Relaxed structures: ZrGeO4

The outermost plane of O on both faces of a (001) film of ZrGeO4 was replaced by S or Se. The film has 24 atoms in its cell. They relaxed, at the in-plane lattice that an earlier step gave it.

A (001) film of ZrGeO4, about 10 Å thick, relaxed in PBEsol (Quantum ESPRESSO):
24
Lattice="4.8722 0 0 0 4.8722 0 0 0 22.6503" pbc="T T F"
O 3.631 1.385 6.484
O 1.241 3.488 6.484
Ge 0 2.436 7.219
Zr 2.436 0 7.44
O 0.895 1.188 8.165
O 3.977 3.684 8.165
O 3.287 1.105 9.179
O 1.585 3.767 9.179
Zr 0 0 10.001
Ge 2.436 2.436 10
O 1.122 1.586 10.855
O 3.75 3.286 10.855
O 3.75 0.85 11.796
O 1.122 4.022 11.796
Zr 0 2.436 12.649
Ge 2.436 0 12.651
O 1.585 1.331 13.471
O 3.287 3.541 13.471
O 3.977 1.248 14.485
O 0.895 3.624 14.485
Zr 2.436 2.436 15.211
Ge 0 0 15.431
O 1.241 1.051 16.166
O 3.631 3.821 16.166

A (001) film of ZrGeO4, about 10 Å thick, with S for the outermost O, relaxed in PBEsol (Quantum ESPRESSO):
24
Lattice="4.8722 0 0 0 4.8722 0 0 0 22.6925" pbc="T T F"
S 3.59 1.27 5.806
S 1.282 3.602 5.806
Ge 0 2.436 7.131
Zr 2.436 0 7.554
O 0.861 1.212 8.201
O 4.011 3.66 8.201
O 3.302 1.143 9.191
O 1.57 3.729 9.191
Zr 0 0 10.007
Ge 2.436 2.436 10.051
O 1.135 1.564 10.898
O 3.737 3.308 10.898
O 3.737 0.872 11.795
O 1.135 4 11.795
Ge 2.436 0 12.642
Zr 0 2.436 12.685
O 1.57 1.293 13.502
O 3.302 3.579 13.502
O 4.011 1.224 14.492
O 0.861 3.648 14.492
Zr 2.436 2.436 15.138
Ge 0 0 15.561
S 1.282 1.166 16.887
S 3.59 3.706 16.887

A (001) film of ZrGeO4, about 10 Å thick, with Se for the outermost O, relaxed in PBEsol (Quantum ESPRESSO):
24
Lattice="4.8722 0 0 0 4.8722 0 0 0 22.6925" pbc="T T F"
Se 3.568 1.209 5.634
Se 1.304 3.663 5.634
Ge 0 2.436 7.114
Zr 2.436 0 7.582
O 0.848 1.211 8.202
O 4.024 3.662 8.202
O 3.305 1.155 9.189
O 1.568 3.717 9.189
Zr 0 0 10
Ge 2.436 2.436 10.064
O 1.137 1.556 10.905
O 3.735 3.316 10.905
O 3.735 0.88 11.788
O 1.137 3.993 11.788
Ge 2.436 0 12.628
Zr 0 2.436 12.692
O 1.568 1.281 13.504
O 3.305 3.591 13.504
O 4.024 1.226 14.49
O 0.848 3.647 14.49
Zr 2.436 2.436 15.111
Ge 0 0 15.579
Se 1.304 1.227 17.059
Se 3.568 3.645 17.059
